Relaxed structures: Sn3As4

In Sn3As4 at 2 GPa, every As atom was replaced by P or Sb. Each began in the structure of Sn3As4, and the atoms and the lattice relaxed at 2 GPa within its symmetry.

Sn3As4 (P-43m), at 2 GPa, relaxed in PBEsol (VASP):
{"group": "P-43m", "cell": {"a": 5.659}, "sites": [["As", "4e", 0.2954, 0.2954, 0.7046], ["Sn", "3d", 0, 0, 0.5]]}

Sn3As4 (P-43m), at 2 GPa, relaxed in LDA (CP2K):
{"group": "P-43m", "cell": {"a": 5.597}, "sites": [["As", "4e", 0.2945, 0.2945, 0.7055], ["Sn", "3d", 0, 0, 0.5]]}

Sn3P4 (P-43m), at 2 GPa, relaxed in r2SCAN (VASP):
{"group": "P-43m", "cell": {"a": 5.541}, "sites": [["P", "4e", 0.2838, 0.2838, 0.7162], ["Sn", "3d", 0, 0, 0.5]]}

Sn3P4 (P-43m), at 2 GPa, relaxed in PBEsol (VASP):
{"group": "P-43m", "cell": {"a": 5.456}, "sites": [["P", "4e", 0.2934, 0.2934, 0.7066], ["Sn", "3d", 0, 0, 0.5]]}

Sn3P4 (P-43m), at 2 GPa, relaxed in LDA (CP2K):
{"group": "P-43m", "cell": {"a": 5.405}, "sites": [["P", "4e", 0.2925, 0.2925, 0.7075], ["Sn", "3d", 0, 0, 0.5]]}

Sn3Sb4 (P-43m), at 2 GPa, relaxed in r2SCAN (VASP):
{"group": "P-43m", "cell": {"a": 6.144}, "sites": [["Sb", "4e", 0.2903, 0.2903, 0.7097], ["Sn", "3d", 0, 0, 0.5]]}

Sn3Sb4 (P-43m), at 2 GPa, relaxed in PBEsol (VASP):
{"group": "P-43m", "cell": {"a": 6.058}, "sites": [["Sb", "4e", 0.2973, 0.2973, 0.7027], ["Sn", "3d", 0, 0, 0.5]]}

Sn3Sb4 (P-43m), at 2 GPa, relaxed in LDA (CP2K):
{"group": "P-43m", "cell": {"a": 6.014}, "sites": [["Sb", "4e", 0.2938, 0.2938, 0.7062], ["Sn", "3d", 0, 0, 0.5]]}
